Relaxed structures: Hf3CN2

In Hf3CN2, one N atom in 8 (site 1 of 3) was replaced by H, O or S. All runs used one cell of 24 atoms, in which the atoms and the lattice relaxed.

Hf3CN2 (P2/m), relaxed in PBEsol (VASP):
{"group": "P2/m", "cell": {"a": 5.551, "b": 3.206, "c": 7.839, "beta": 90.03}, "sites": [["C", "2m", 0.1678, 0, 0.8309], ["Hf", "1b", 0, 0.5, 0], ["Hf", "1d", 0.5, 0, 0], ["Hf", "2m", 0.1644, 0, 0.3321], ["Hf", "2n", 0.3317, 0.5, 0.6683], ["N", "1f", 0, 0.5, 0.5], ["N", "1g", 0.5, 0, 0.5], ["N", "2n", 0.3344, 0.5, 0.169]]}

H substituting for N (site 1 of 3) in Hf3CN2 (P2/m), 1 in 8, relaxed in PBEsol (VASP):
{"group": "C2/m", "cell": {"a": 11.089, "b": 6.415, "c": 9.583, "beta": 125.19}, "sites": [["C", "4i", 0.0004, 0.5, 0.169], ["C", "4i", 0.0013, 0, 0.1715], ["H", "2d", 0, 0.5, 0.5], ["Hf", "4g", 0, 0.2514, 0], ["Hf", "4i", 0.2449, 0, 0.3309], ["Hf", "4i", 0.2483, 0.5, 0.3337], ["Hf", "4i", 0.249, 0.5, 0.9997], ["Hf", "8j", 0.0002, 0.2457, 0.6694], ["N", "2c", 0, 0, 0.5], ["N", "4f", 0.25, 0.25, 0.5], ["N", "8j", 0.2494, 0.2493, 0.8327]]}

O substituting for N (site 1 of 3) in Hf3CN2 (P2/m), 1 in 8, relaxed in PBEsol (VASP):
{"group": "C2/m", "cell": {"a": 11.124, "b": 6.414, "c": 9.604, "beta": 125.38}, "sites": [["C", "4i", 0.1682, 0, 0.1679], ["C", "4i", 0.1695, 0.5, 0.1699], ["Hf", "4g", 0, 0.2496, 0], ["Hf", "4i", 0.084, 0.5, 0.3327], ["Hf", "4i", 0.0866, 0, 0.3295], ["Hf", "4i", 0.2493, 0, 0.9994], ["Hf", "8j", 0.1719, 0.255, 0.6712], ["N", "2d", 0, 0.5, 0.5], ["N", "4f", 0.25, 0.25, 0.5], ["N", "8j", 0.0825, 0.2494, 0.8296], ["O", "2c", 0, 0, 0.5]]}

S substituting for N (site 1 of 3) in Hf3CN2 (P2/m), 1 in 8, relaxed in PBEsol (VASP):
{"group": "C2/m", "cell": {"a": 11.248, "b": 6.49, "c": 9.725, "beta": 125.29}, "sites": [["C", "4i", 0.1637, 0, 0.1581], ["C", "4i", 0.1681, 0.5, 0.1698], ["Hf", "4g", 0, 0.252, 0], ["Hf", "4i", 0.0841, 0.5, 0.3331], ["Hf", "4i", 0.0873, 0, 0.3212], ["Hf", "4i", 0.2493, 0, 0.9978], ["Hf", "8j", 0.1789, 0.2636, 0.6796], ["N", "2d", 0, 0.5, 0.5], ["N", "4f", 0.25, 0.25, 0.5], ["N", "8j", 0.0831, 0.2522, 0.8318], ["S", "2c", 0, 0, 0.5]]}
